Relaxed structures: Hf2ZrTiO8

In Hf2ZrTiO8, every Ti atom was replaced by Si or Ge. Each began in the structure of Hf2ZrTiO8, and the atoms and the lattice relaxed within its symmetry.

Hf2ZrTiO8 (Amm2), unstable to distortion according to a learned potential, relaxed in LDA (VASP):
{"group": "Amm2", "cell": {"a": 3.497, "b": 6.984, "c": 10.157}, "sites": [["Hf", "4d", 0, 0.2469, 0.2499], ["O", "2a", 0, 0, 0.1502], ["O", "2a", 0, 0, 0.3956], ["O", "2a", 0, 0, 0.6493], ["O", "2a", 0, 0, 0.9117], ["O", "4e", 0.5, 0.2395, 0.0965], ["O", "4e", 0.5, 0.2431, 0.85], ["Ti", "2b", 0.5, 0, 0.0007], ["Zr", "2b", 0.5, 0, 0.4998]]}

Hf2ZrSiO8 (Amm2), unstable to distortion according to a learned potential, relaxed in LDA (VASP):
{"group": "Amm2", "cell": {"a": 3.584, "b": 6.577, "c": 10.45}, "sites": [["Hf", "4d", 0, 0.2493, 0.2581], ["O", "2a", 0, 0, 0.1717], ["O", "2a", 0, 0, 0.4068], ["O", "2a", 0, 0, 0.6481], ["O", "2a", 0, 0, 0.9273], ["O", "4e", 0.5, 0.2112, 0.8454], ["O", "4e", 0.5, 0.2131, 0.0793], ["Si", "2b", 0.5, 0, 0.9761], ["Zr", "2b", 0.5, 0, 0.5042]]}

Hf2ZrGeO8 (Amm2), unstable to distortion according to a learned potential, relaxed in LDA (VASP):
{"group": "Amm2", "cell": {"a": 3.539, "b": 6.829, "c": 10.384}, "sites": [["Ge", "2b", 0.5, 0, 0.9916], ["Hf", "4d", 0, 0.2463, 0.252], ["O", "2a", 0, 0, 0.1637], ["O", "2a", 0, 0, 0.403], ["O", "2a", 0, 0, 0.6501], ["O", "2a", 0, 0, 0.9183], ["O", "4e", 0.5, 0.2281, 0.0892], ["O", "4e", 0.5, 0.2362, 0.8456], ["Zr", "2b", 0.5, 0, 0.4998]]}

Hf2ZrSiO8 (Amm2), held on the lattice of Hf2ZrTiO8, relaxed in LDA (VASP):
{"group": "Amm2", "cell": {"a": 3.497, "b": 6.984, "c": 10.157}, "sites": [["Hf", "4d", 0, 0.2452, 0.25], ["O", "2a", 0, 0, 0.1706], ["O", "2a", 0, 0, 0.4042], ["O", "2a", 0, 0, 0.6505], ["O", "2a", 0, 0, 0.9291], ["O", "4e", 0.5, 0.2096, 0.846], ["O", "4e", 0.5, 0.2179, 0.0841], ["Si", "2b", 0.5, 0, 0.9778], ["Zr", "2b", 0.5, 0, 0.5074]]}
